Relaxed structures: HgZnSTe

In HgZnSTe, a fraction x of the S atoms was replaced by Se. Every composition used one cell of 16 atoms with 4 of these sites, and the atoms and the lattice relaxed.

HgZnSTe (Cm), relaxed in PBE (VASP):
{"group": "Cm", "cell": {"a": 7.365, "b": 4.264, "c": 14.502, "beta": 99.83}, "sites": [["Hg", "2a", 0.1245, 0, 0.3728], ["Hg", "2a", 0.3876, 0.5, 0.6625], ["S", "2a", 0.1829, 0.5, 0.0492], ["S", "2a", 0.4466, 0.5, 0.8408], ["Te", "2a", 0.1895, 0, 0.568], ["Te", "2a", 0.4266, 0, 0.2793], ["Zn", "2a", 0.1281, 0.5, 0.8849], ["Zn", "2a", 0.3642, 0, 0.0926]]}

HgZnSeTe (Cm), relaxed in PBE (VASP):
{"group": "Cm", "cell": {"a": 7.573, "b": 4.38, "c": 14.7, "beta": 99.95}, "sites": [["Hg", "2a", 0.1244, 0, 0.3713], ["Hg", "2a", 0.384, 0.5, 0.6507], ["Se", "2a", 0.1845, 0.5, 0.0548], ["Se", "2a", 0.4448, 0.5, 0.8357], ["Te", "2a", 0.1889, 0, 0.5654], ["Te", "2a", 0.4294, 0, 0.2865], ["Zn", "2a", 0.1271, 0.5, 0.8832], ["Zn", "2a", 0.367, 0, 0.1023]]}
